Relaxed structures: Pb5Sn2Se6Te

One point defect at a time was put into Pb5Sn2Se6Te: Se vacancy (site 6 of 6); Pb vacancy (site 1 of 5). The perfect cell has 28 atoms. Its lattice was held, and the atoms relaxed.

Pb5Sn2Se6Te (P1), relaxed in PBEsol (VASP):
28
Lattice="7.1692 2.1589 -0.005 0 8.6356 0 -1.3125 -4.3178 12.8767" pbc="T T T"
Sn 0.123 4.312 0.04
Sn 0.123 8.63 0.04
Se 1.948 2.17 0.925
Se 1.948 6.488 0.925
Pb 3.903 4.311 1.901
Pb 3.903 8.629 1.901
Se 5.881 2.169 2.723
Se 5.881 6.487 2.723
Pb 0.662 2.153 3.689
Pb 0.662 6.471 3.689
Se 2.577 0.01 4.661
Se 2.577 4.328 4.661
Pb 4.599 2.152 5.496
Pb 4.599 6.469 5.496
Se 6.509 0.007 6.448
Se 6.509 4.325 6.448
Pb 1.342 -0.012 7.376
Pb 1.342 4.306 7.376
Se 3.275 2.165 8.292
Se 3.275 6.483 8.292
Sn 5.234 -0.018 9.102
Sn 5.234 4.3 9.102
Se -0.174 0.007 10.112
Se -0.174 4.324 10.112
Pb 1.842 -2.165 10.954
Pb 1.842 2.153 10.954
Te 3.93 0.009 11.945
Te 3.93 4.326 11.945

A neutral Se vacancy (site 6 of 6) in Pb5Sn2Se6Te (P1), 28-atom cell, relaxed in PBEsol (VASP):
27
Lattice="7.1692 2.1589 -0.005 0 8.6356 0 -1.3125 -4.3178 12.8767" pbc="T T T"
Sn 0.156 4.354 0.09
Sn 0.171 8.597 0.117
Se 1.975 2.158 0.93
Pb 3.822 4.398 1.897
Pb 3.759 8.489 1.863
Se 5.825 2.152 2.666
Se 5.882 6.484 2.706
Pb 0.665 6.504 3.587
Pb 0.592 2.125 3.674
Se 2.568 0.001 4.641
Se 2.575 4.327 4.644
Pb 4.547 2.174 5.49
Pb 4.553 6.467 5.505
Se -0.655 2.154 6.447
Se -0.631 6.489 6.385
Pb 1.307 -0.006 7.382
Pb 1.309 4.324 7.376
Se 3.285 2.154 8.331
Se 3.313 6.488 8.306
Sn 5.257 -0.015 9.071
Sn 5.235 4.333 9.125
Se -0.113 0.01 10.134
Se -0.11 4.321 10.114
Pb 1.839 -2.144 10.993
Pb 1.865 2.156 10.975
Te 4.05 0.01 12
Te 3.971 4.326 11.978

A neutral Pb vacancy (site 1 of 5) in Pb5Sn2Se6Te (P1), 28-atom cell, relaxed in PBEsol (VASP):
27
Lattice="7.1692 2.1589 -0.005 0 8.6356 0 -1.3125 -4.3178 12.8767" pbc="T T T"
Sn 0.059 -0.02 0.136
Sn 0.039 4.348 0.11
Se 1.808 2.389 0.811
Se 1.827 6.278 0.837
Pb 3.899 4.315 1.915
Se 5.989 6.462 2.617
Se 5.949 2.175 2.705
Pb 0.59 2.145 3.671
Pb 0.63 6.5 3.663
Se 2.661 4.336 4.647
Se 2.633 -0.022 4.684
Pb 4.552 2.129 5.446
Pb 4.529 6.503 5.479
Se -0.597 6.481 6.443
Se -0.61 2.146 6.47
Pb 1.346 0.026 7.277
Pb 1.291 4.286 7.341
Se 3.362 2.167 8.292
Se 3.384 6.459 8.291
Sn 5.236 -0.012 9.073
Sn 5.168 4.322 9.195
Se -0.078 4.331 10.092
Se -0.134 -0.018 10.243
Pb 1.753 -2.161 11.003
Pb 1.82 2.162 10.982
Te 4.016 0.013 11.935
Te 3.944 4.299 12.066
